Relaxed structures: Zn6B2C3O3

Hydrostatic pressure was applied to Zn6B2C3O3. The atoms and the lattice relaxed at each pressure.

Zn6B2C3O3 (Pmm2), unstable to distortion according to a learned potential, relaxed in PBE (Quantum ESPRESSO):
{"group": "Pmm2", "cell": {"a": 3.049, "b": 6.515, "c": 8.348}, "sites": [["B", "2g", 0, 0.226, 0.5268], ["C", "1c", 0.5, 0, 0.0121], ["C", "2g", 0, 0.2544, 0.6958], ["O", "1d", 0.5, 0.5, 0.9738], ["O", "2g", 0, 0.2019, 0.3726], ["Zn", "1c", 0.5, 0, 0.2485], ["Zn", "1c", 0.5, 0, 0.7398], ["Zn", "1d", 0.5, 0.5, 0.2093], ["Zn", "1d", 0.5, 0.5, 0.7186], ["Zn", "2g", 0, 0.2312, 0.9537]]}

Zn6B2C3O3 (Pmm2), at 3 GPa, relaxed in PBE (Quantum ESPRESSO):
{"group": "Pmm2", "cell": {"a": 3.02, "b": 6.444, "c": 8.244}, "sites": [["B", "2g", 0, 0.2272, 0.5252], ["C", "1c", 0.5, 0, 0.0105], ["C", "2g", 0, 0.2555, 0.6955], ["O", "1d", 0.5, 0.5, 0.9779], ["O", "2g", 0, 0.2041, 0.3686], ["Zn", "1c", 0.5, 0, 0.2478], ["Zn", "1c", 0.5, 0, 0.7399], ["Zn", "1d", 0.5, 0.5, 0.2167], ["Zn", "1d", 0.5, 0.5, 0.7167], ["Zn", "2g", 0, 0.2334, 0.956]]}

Zn6B2C3O3 (Pmm2), at 6 GPa, relaxed in PBE (Quantum ESPRESSO):
{"group": "Pmm2", "cell": {"a": 3.0, "b": 6.388, "c": 8.147}, "sites": [["B", "2g", 0, 0.2286, 0.5238], ["C", "1c", 0.5, 0, 0.0088], ["C", "2g", 0, 0.2565, 0.6954], ["O", "1d", 0.5, 0.5, 0.9825], ["O", "2g", 0, 0.2065, 0.3649], ["Zn", "1c", 0.5, 0, 0.2473], ["Zn", "1c", 0.5, 0, 0.739], ["Zn", "1d", 0.5, 0.5, 0.2235], ["Zn", "1d", 0.5, 0.5, 0.7154], ["Zn", "2g", 0, 0.2346, 0.9577]]}

Zn6B2C3O3 (Pmm2), at 9 GPa, relaxed in PBE (Quantum ESPRESSO):
{"group": "Pmm2", "cell": {"a": 3.015, "b": 6.418, "c": 7.609}, "sites": [["B", "2g", 0, 0.2465, 0.5095], ["C", "1c", 0.5, 0, 0.0255], ["C", "2g", 0, 0.2606, 0.6942], ["O", "1d", 0.5, 0.5, 0.0024], ["O", "2g", 0, 0.2977, 0.3402], ["Zn", "1c", 0.5, 0, 0.2823], ["Zn", "1c", 0.5, 0, 0.6979], ["Zn", "1d", 0.5, 0.5, 0.2483], ["Zn", "1d", 0.5, 0.5, 0.7283], ["Zn", "2g", 0, 0.2189, 0.9637]]}

Zn6B2C3O3 (Pmm2), at 12 GPa, relaxed in PBE (Quantum ESPRESSO):
{"group": "Pmm2", "cell": {"a": 2.979, "b": 6.358, "c": 7.537}, "sites": [["B", "2g", 0, 0.2323, 0.506], ["C", "1c", 0.5, 0, 0.028], ["C", "2g", 0, 0.2619, 0.6926], ["O", "1d", 0.5, 0.5, 0.0021], ["O", "2g", 0, 0.297, 0.3374], ["Zn", "1c", 0.5, 0, 0.2873], ["Zn", "1c", 0.5, 0, 0.7046], ["Zn", "1d", 0.5, 0.5, 0.2511], ["Zn", "1d", 0.5, 0.5, 0.7226], ["Zn", "2g", 0, 0.2227, 0.9662]]}
